Crystal record: Li2BiVO6 (P4/m)

Li2BiVO6 was derived from Li2TaNbO6 (P4/m; itself made from LiTaO3 by substitution) by replacing Ta by Bi, then replacing Nb by V.

How was it computed?
Structure relaxed by r2SCAN in our DFT code. Relaxed separately: PBEsol (VASP), the machine-learned potential MACE-MPA-0 and LDA (our DFT code).

Computing times, on virtual CPUs of a shared Intel Xeon (Granite Rapids) server
Method | k-points | One run
r2SCAN (our DFT code) | 6×6×9 | 61 s on 1 CPU
r2SCAN (VASP) | 6×6×9 | not given
LDA (our DFT code) | 6×6×9 | 16 s on 1 CPU
LAK (VASP) | 6×6×9 | not given
MACE-MPA-0 | n/a | under 1 s on 1 CPU
One run is the wall time to compute the 10-atom cell from scratch, at fixed geometry with those k-points, plus any analysis of its bands, orbitals and charges, which differs between methods.

A machine-learned potential finds that this structure, once disturbed, distorts and gains at least 189 meV per atom. The density of states is a broadened average over interpolated bands, and can be 20% or more from the value at the Fermi level itself. The orbitals' densities at the program's own Fermi level add up to more than the r2SCAN density of states. Two such values in three are over 10% too low, and some by half.

Where are the atoms?
data_Li2BiVO6
_symmetry_space_group_name_H-M 'P4/m'
_symmetry_Int_Tables_number 83
_cell_length_a 5.313
_cell_length_b 5.313
_cell_length_c 3.936
_cell_angle_alpha 90
_cell_angle_beta 90
_cell_angle_gamma 90
loop_
_atom_site_label
_atom_site_fract_x
_atom_site_fract_y
_atom_site_fract_z
Li1 0 0.5 0.5
O1 0 0 0.5
O2 0.1876 0.3441 0
O3 0.5 0.5 0.5
V1 0.5 0.5 0
Bi1 0 0 0

What does the calculation predict?
Property | r2SCAN | PBEsol | MACE-MPA-0 | LDA
Formation energy (eV/atom) | −1.655 | −1.603 | n/a | −1.792
Volume per atom (Å³) | 11.11 | 11.18 | 11.71 | 10.80
Bulk modulus (GPa) | n/a | n/a | 118 | n/a
Density of states at E_F (states/eV per atom) | 0.06 | 0.13 | n/a | 0.10

It has no band gap in r2SCAN, and the states at the Fermi level are mainly O p.

What is known of its stability?
At 0 K, MACE-MPA-0 finds it unstable, with imaginary vibration at the zone centre (down to 470i cm⁻¹).